Relaxed structures: BaCaGa

One point defect at a time was put into BaCaGa: Ca-on-Ba antisite; Ca interstitial; O interstitial. The perfect cell has 24 atoms. Its lattice was held, and the atoms relaxed.

BaCaGa (P4/nmm), relaxed in r2SCAN (VASP):
{"group": "P4/nmm", "origin": 2, "cell": {"a": 5.2, "c": 8.1}, "sites": [["Ba", "2c", 0.25, 0.25, 0.3687], ["Ca", "2a", 0.25, 0.75, 0], ["Ga", "2c", 0.25, 0.25, 0.7807]]}

BaCaGa (P4/nmm), relaxed in PBEsol (VASP):
{"group": "P4/nmm", "origin": 2, "cell": {"a": 5.094, "c": 7.986}, "sites": [["Ba", "2c", 0.25, 0.25, 0.3694], ["Ca", "2a", 0.25, 0.75, 0], ["Ga", "2c", 0.25, 0.25, 0.7779]]}

A neutral Ca-on-Ba antisite in BaCaGa (P4/nmm), 24-atom cell, relaxed in r2SCAN (VASP):
{"group": "I4mm", "cell": {"a": 10.4, "c": 16.199}, "sites": [["Ba", "2a", 0, 0, 0.6897], ["Ba", "4b", 0, 0.5, 0.1847], ["Ba", "8c", 0.2432, 0.2432, 0.315], ["Ca", "2a", 0, 0, 0.1773], ["Ca", "8d", 0, 0.2488, 0.0008], ["Ca", "8d", 0, 0.2493, 0.5009], ["Ga", "2a", 0, 0, 0.3811], ["Ga", "2a", 0, 0, 0.8924], ["Ga", "4b", 0, 0.5, 0.3919], ["Ga", "8c", 0.2484, 0.2484, 0.1098]]}

A neutral Ca-on-Ba antisite in BaCaGa (P4/nmm), 24-atom cell, relaxed in PBEsol (VASP):
{"group": "I4mm", "cell": {"a": 10.188, "c": 15.973}, "sites": [["Ba", "2a", 0, 0, 0.6892], ["Ba", "4b", 0, 0.5, 0.1852], ["Ba", "8c", 0.2438, 0.2438, 0.3151], ["Ca", "2a", 0, 0, 0.1768], ["Ca", "8d", 0, 0.2491, 0.5012], ["Ca", "8d", 0, 0.2493, 0.0003], ["Ga", "2a", 0, 0, 0.3801], ["Ga", "2a", 0, 0, 0.8906], ["Ga", "4b", 0, 0.5, 0.3903], ["Ga", "8c", 0.2475, 0.2475, 0.1115]]}

A neutral Ca interstitial in BaCaGa (P4/nmm), 24-atom cell, relaxed in r2SCAN (VASP):
{"group": "I-4m2", "cell": {"a": 10.4, "c": 16.199}, "sites": [["Ba", "8i", 0, 0.2035, 0.1777], ["Ba", "8i", 0, 0.2603, 0.6817], ["Ca", "2a", 0, 0, 0], ["Ca", "2b", 0, 0, 0.5], ["Ca", "2c", 0, 0.5, 0.25], ["Ca", "4f", 0, 0.5, 0.0066], ["Ca", "8g", 0.2473, 0.2473, 0.5], ["Ga", "8i", 0, 0.2546, 0.3816], ["Ga", "8i", 0, 0.255, 0.8925]]}

A neutral Ca interstitial in BaCaGa (P4/nmm), 24-atom cell, relaxed in PBEsol (VASP):
{"group": "I-4m2", "cell": {"a": 10.188, "c": 15.973}, "sites": [["Ba", "8i", 0, 0.2035, 0.1777], ["Ba", "8i", 0, 0.2591, 0.6824], ["Ca", "2a", 0, 0, 0], ["Ca", "2b", 0, 0, 0.5], ["Ca", "2c", 0, 0.5, 0.25], ["Ca", "4f", 0, 0.5, 0.0077], ["Ca", "8g", 0.2468, 0.2468, 0.5], ["Ga", "8i", 0, 0.2532, 0.3799], ["Ga", "8i", 0, 0.2561, 0.8914]]}

A neutral O interstitial in BaCaGa (P4/nmm), 24-atom cell, relaxed in r2SCAN (VASP):
{"group": "I4mm", "cell": {"a": 10.4, "c": 16.199}, "sites": [["Ba", "2a", 0, 0, 0.1797], ["Ba", "2a", 0, 0, 0.673], ["Ba", "4b", 0, 0.5, 0.179], ["Ba", "8c", 0.247, 0.247, 0.8107], ["Ca", "8d", 0, 0.2329, 0.4963], ["Ca", "8d", 0, 0.2534, 0.9968], ["Ga", "2a", 0, 0, 0.3751], ["Ga", "2a", 0, 0, 0.8874], ["Ga", "4b", 0, 0.5, 0.3869], ["Ga", "8c", 0.2486, 0.2486, 0.1051], ["O", "2a", 0, 0, 0.5061]]}

A neutral O interstitial in BaCaGa (P4/nmm), 24-atom cell, relaxed in PBEsol (VASP):
{"group": "I4mm", "cell": {"a": 10.188, "c": 15.973}, "sites": [["Ba", "2a", 0, 0, 0.1795], ["Ba", "2a", 0, 0, 0.6739], ["Ba", "4b", 0, 0.5, 0.1798], ["Ba", "8c", 0.2471, 0.2471, 0.8104], ["Ca", "8d", 0, 0.2347, 0.4962], ["Ca", "8d", 0, 0.2532, 0.9964], ["Ga", "2a", 0, 0, 0.3739], ["Ga", "2a", 0, 0, 0.8861], ["Ga", "4b", 0, 0.5, 0.3853], ["Ga", "8c", 0.2483, 0.2483, 0.1066], ["O", "2a", 0, 0, 0.507]]}
